Relaxed structures: MnCoSb4

A uniaxial stress strained MnCoSb4 along [100]. Positive strain is tensile. Indices refer to the conventional cell of the ordered crystal (P2/m). The atoms and the rest of the lattice relaxed, so that the only stress is the imposed one.

MnCoSb4 (P2/m), -2% uniaxial strain along [100], spin-polarized, relaxed in PBEsol (VASP):
{"group": "P2/m", "cell": {"a": 5.568, "b": 3.349, "c": 6.495, "beta": 90.1}, "sites": [["Co", "1h", 0.5, 0.5, 0.5], ["Mn", "1a", 0, 0, 0], ["Sb", "2m", 0.2041, 0, 0.3608], ["Sb", "2n", 0.305, 0.5, 0.8492]]}

MnCoSb4 (P2/m), -1% uniaxial strain along [100], spin-polarized, relaxed in PBEsol (VASP):
{"group": "P2/m", "cell": {"a": 5.625, "b": 3.324, "c": 6.482, "beta": 90.03}, "sites": [["Co", "1h", 0.5, 0.5, 0.5], ["Mn", "1a", 0, 0, 0], ["Sb", "2m", 0.2036, 0, 0.361], ["Sb", "2n", 0.3057, 0.5, 0.8503]]}

MnCoSb4 (P2/m), +1% uniaxial strain along [100], spin-polarized, relaxed in PBEsol (VASP):
{"group": "P2/m", "cell": {"a": 5.739, "b": 3.278, "c": 6.455, "beta": 90.09}, "sites": [["Co", "1h", 0.5, 0.5, 0.5], ["Mn", "1a", 0, 0, 0], ["Sb", "2m", 0.2027, 0, 0.6384], ["Sb", "2n", 0.3069, 0.5, 0.1477]]}

MnCoSb4 (P2/m), +2% uniaxial strain along [100], spin-polarized, relaxed in PBEsol (VASP):
{"group": "P2/m", "cell": {"a": 5.795, "b": 3.26, "c": 6.44, "beta": 90.16}, "sites": [["Co", "1h", 0.5, 0.5, 0.5], ["Mn", "1a", 0, 0, 0], ["Sb", "2m", 0.2026, 0, 0.6382], ["Sb", "2n", 0.3071, 0.5, 0.1468]]}

MnCoSb4 (P2/m), +2% uniaxial strain along [100], other dimensions held, spin-polarized, relaxed in PBEsol (VASP):
{"group": "P2/m", "cell": {"a": 5.795, "b": 3.299, "c": 6.469, "beta": 90.03}, "sites": [["Co", "1h", 0.5, 0.5, 0.5], ["Mn", "1a", 0, 0, 0], ["Sb", "2m", 0.2038, 0, 0.6373], ["Sb", "2n", 0.3068, 0.5, 0.1471]]}
